Relaxed structures: Co2TaSi2

Biaxial strain was applied to Co2TaSi2 in the (100) plane. Positive strain is tensile. The atoms and the rest of the lattice relaxed, so that the only stress is the imposed one.

Co2TaSi2 (I4/mmm), relaxed in SG4 (VASP):
{"group": "I4/mmm", "cell": {"a": 3.585, "c": 9.648}, "sites": [["Co", "4d", 0, 0.5, 0.25], ["Si", "4e", 0, 0, 0.3817], ["Ta", "2a", 0, 0, 0]]}

Co2TaSi2 (I4/mmm), -2.4% biaxial strain in the (100) plane, relaxed in r2SCAN (VASP):
{"group": "Immm", "cell": {"a": 3.505, "b": 3.666, "c": 9.433}, "sites": [["Co", "4j", 0, 0.5, 0.2537], ["Si", "4i", 0, 0, 0.381], ["Ta", "2a", 0, 0, 0]]}

Co2TaSi2 (I4/mmm), -2.4% biaxial strain in the (100) plane, relaxed in PBEsol (VASP):
{"group": "Immm", "cell": {"a": 3.499, "b": 3.665, "c": 9.416}, "sites": [["Co", "4j", 0, 0.5, 0.254], ["Si", "4i", 0, 0, 0.3811], ["Ta", "2a", 0, 0, 0]]}

Co2TaSi2 (I4/mmm), -2.4% biaxial strain in the (100) plane, relaxed in SG4 (VASP):
{"group": "Immm", "cell": {"a": 3.499, "b": 3.664, "c": 9.416}, "sites": [["Co", "4j", 0, 0.5, 0.254], ["Si", "4i", 0, 0, 0.3812], ["Ta", "2a", 0, 0, 0]]}

Co2TaSi2 (I4/mmm), -1.2% biaxial strain in the (100) plane, relaxed in r2SCAN (VASP):
{"group": "Immm", "cell": {"a": 3.548, "b": 3.628, "c": 9.549}, "sites": [["Co", "4j", 0, 0.5, 0.2518], ["Si", "4i", 0, 0, 0.3812], ["Ta", "2a", 0, 0, 0]]}

Co2TaSi2 (I4/mmm), -1.2% biaxial strain in the (100) plane, relaxed in PBEsol (VASP):
{"group": "Immm", "cell": {"a": 3.542, "b": 3.624, "c": 9.532}, "sites": [["Co", "4j", 0, 0.5, 0.252], ["Si", "4i", 0, 0, 0.3813], ["Ta", "2a", 0, 0, 0]]}

Co2TaSi2 (I4/mmm), -1.2% biaxial strain in the (100) plane, relaxed in SG4 (VASP):
{"group": "Immm", "cell": {"a": 3.542, "b": 3.624, "c": 9.532}, "sites": [["Co", "4j", 0, 0.5, 0.252], ["Si", "4i", 0, 0, 0.3815], ["Ta", "2a", 0, 0, 0]]}

Co2TaSi2 (I4/mmm), +1.2% biaxial strain in the (100) plane, relaxed in r2SCAN (VASP):
{"group": "Immm", "cell": {"a": 3.554, "b": 3.634, "c": 9.781}, "sites": [["Co", "4j", 0, 0.5, 0.2518], ["Si", "4i", 0, 0, 0.3816], ["Ta", "2a", 0, 0, 0]]}

Co2TaSi2 (I4/mmm), +1.2% biaxial strain in the (100) plane, relaxed in PBEsol (VASP):
{"group": "Immm", "cell": {"a": 3.546, "b": 3.628, "c": 9.763}, "sites": [["Co", "4j", 0, 0.5, 0.252], ["Si", "4i", 0, 0, 0.3818], ["Ta", "2a", 0, 0, 0]]}

Co2TaSi2 (I4/mmm), +1.2% biaxial strain in the (100) plane, relaxed in SG4 (VASP):
{"group": "Immm", "cell": {"a": 3.546, "b": 3.628, "c": 9.763}, "sites": [["Co", "4j", 0, 0.5, 0.252], ["Si", "4i", 0, 0, 0.382], ["Ta", "2a", 0, 0, 0]]}

Co2TaSi2 (I4/mmm), +2.4% biaxial strain in the (100) plane, relaxed in r2SCAN (VASP):
{"group": "Immm", "cell": {"a": 3.516, "b": 3.677, "c": 9.897}, "sites": [["Co", "4j", 0, 0.5, 0.2537], ["Si", "4i", 0, 0, 0.3818], ["Ta", "2a", 0, 0, 0]]}

Co2TaSi2 (I4/mmm), +2.4% biaxial strain in the (100) plane, relaxed in PBEsol (VASP):
{"group": "Immm", "cell": {"a": 3.507, "b": 3.671, "c": 9.879}, "sites": [["Co", "4j", 0, 0.5, 0.254], ["Si", "4i", 0, 0, 0.382], ["Ta", "2a", 0, 0, 0]]}

Co2TaSi2 (I4/mmm), +2.4% biaxial strain in the (100) plane, relaxed in SG4 (VASP):
{"group": "Immm", "cell": {"a": 3.506, "b": 3.671, "c": 9.879}, "sites": [["Co", "4j", 0, 0.5, 0.254], ["Si", "4i", 0, 0, 0.3822], ["Ta", "2a", 0, 0, 0]]}

Co2TaSi2 (I4/mmm), +2.4% biaxial strain in the (100) plane, other dimensions held, relaxed in r2SCAN (VASP):
{"group": "Immm", "cell": {"a": 3.591, "b": 3.677, "c": 9.897}, "sites": [["Co", "4j", 0, 0.5, 0.2519], ["Si", "4i", 0, 0, 0.3812], ["Ta", "2a", 0, 0, 0]]}

Co2TaSi2 (I4/mmm), +2.4% biaxial strain in the (100) plane, other dimensions held, relaxed in PBEsol (VASP):
{"group": "Immm", "cell": {"a": 3.585, "b": 3.671, "c": 9.879}, "sites": [["Co", "4j", 0, 0.5, 0.252], ["Si", "4i", 0, 0, 0.3813], ["Ta", "2a", 0, 0, 0]]}

Co2TaSi2 (I4/mmm), +2.4% biaxial strain in the (100) plane, other dimensions held, relaxed in SG4 (VASP):
{"group": "Immm", "cell": {"a": 3.585, "b": 3.671, "c": 9.879}, "sites": [["Co", "4j", 0, 0.5, 0.252], ["Si", "4i", 0, 0, 0.3815], ["Ta", "2a", 0, 0, 0]]}
